Cubic Cd2AgSn from first principles

Cd2AgSn was built from Li2AgSn (F-43m) by replacing Li by Cd.

The geometry is from PBEsol (VASP, 520 eV cutoff) under symmetry constraints. Values from the machine-learned potential PET-OMAD-S, r2SCAN (VASP) and LDA (GPAW) follow a separate relaxation.

Computing times, on virtual CPUs of a shared Intel Xeon server
Method | k-points | One run
PBEsol (VASP) | 10×10×10 | not given
LDA (GPAW) | 10×10×10 | 59 s on 2 CPUs
r2SCAN (VASP) | 10×10×10 | not given
PET-OMAD-S | n/a | under 1 s on 1 CPU
One run is the wall time to compute the 4-atom cell from scratch, at fixed geometry with those k-points, plus any analysis of its bands, orbitals and charges, which differs between methods.

A machine-learned potential finds that this structure, once disturbed, distorts and gains at least 67 meV per atom. The Fermi velocity is from interpolated bands, which at times puts it 10 to 20% too low. The density of states is a broadened average over interpolated bands, and can be 20% or more from the value at the Fermi level itself.

The crystal is cubic (F-43m). Its primitive cell in JSON:
{"lattice_angstrom": [[0.0, 3.504, 3.504], [3.504, 0.0, 3.504], [3.504, 3.504, 0.0]], "species": ["Cd", "Cd", "Ag", "Sn"], "fractional": [[0.75, 0.75, 0.75], [0.5, 0.5, 0.5], [0.25, 0.25, 0.25], [0.0, 0.0, 0.0]]}

At 0 K, PBEsol finds it unstable against strain, though local-orbital PBEsol in the program CP2K finds no imaginary vibration at the zone centre. In PBEsol it is unstable against its elements.

Property | PBEsol | PET-OMAD-S | r2SCAN | LDA
Formation energy (eV/atom) | 0.108 | 0.081 | 0.171 | 0.136
Volume per atom (Å³) | 21.51 | 21.18 | 22.27 | 20.48
Density of states at E_F (states/eV per atom) | 0.50 | n/a | 0.48 | 0.49
Highest phonon at Γ (cm⁻¹) | 97 | 105 | n/a | 99
Mean Fermi velocity (10⁵ m/s) | 10.5 | n/a | 10.9 | 10.5

It has no band gap in PBEsol.